B5N3P2 (Cm)

The starting structure is that of BN (R3m), with 2/5 of the N replaced by P in one ordered arrangement.

Structure relaxed by r2SCAN in our DFT code. Also run on that structure: the hybrid HISS+SOC (our DFT code). Relaxed separately: the machine-learned potential PET-OMAD-S.

Computing times, on virtual CPUs of a shared Intel Xeon server
Method | k-points | One run
r2SCAN (our DFT code) | 11×9×11 | 3.5 min on 2 CPUs
TPSS (VASP) | 11×9×11 | not given
HISS+SOC (our DFT code) | 10×9×10 | 13 min on 16 CPUs
HSE06 (our DFT code) | 10×9×10 | 3.8 min on 8 CPUs
PET-OMAD-S | n/a | under 1 s on 1 CPU
One run is the wall time to compute the 10-atom cell from scratch, at fixed geometry with those k-points, plus any analysis of its bands, orbitals and charges, which differs between methods.

The formation energy's elemental references include orthorhombic P. HISS+SOC tends to make a metal's bands too wide and its moments too large, so a GGA is often nearer to measurement. HISS is a doubly range-separated hybrid on PBE, with exact exchange only at middle range. The density of states is a broadened average over interpolated bands, and can be 20% or more from the value at the Fermi level itself. The k-mesh alone can make changes of about 3% in the density of states, so its trend here is hardly resolved.

Monoclinic, Cm (No. 8), with a = 22.350 Å, b = 2.728 Å, c = 3.292 Å, β = 94.5°
B 2a (0.9999, 0, 0.896), 2a (0.5940, 0, 0.837), 2a (0.1886, 0, 0.812), 2a (0.7928, 0, 0.357), 2a (0.4042, 0, 0.925)
N 2a (0.1256, 0, 0.821), 2a (0.9376, 0, 0.933), 2a (0.5315, 0, 0.878)
P 2a (0.7432, 0, 0.827), 2a (0.3503, 0, 0.391)

At 0 K, r2SCAN finds no imaginary vibration at the zone centre.

Property | Method and value
Formation energy (eV/atom) | r2SCAN gives −0.567, PET-OMAD-S gives −0.598
Volume per atom (Å³) | r2SCAN gives 10.01, PET-OMAD-S gives 9.92
Bulk modulus (GPa) | PET-OMAD-S gives 141
Density of states within 0.4 eV of E_F (states/eV per atom) | r2SCAN gives 0.13, HISS+SOC gives 0.07

It has no band gap in r2SCAN. It has none in HISS+SOC either.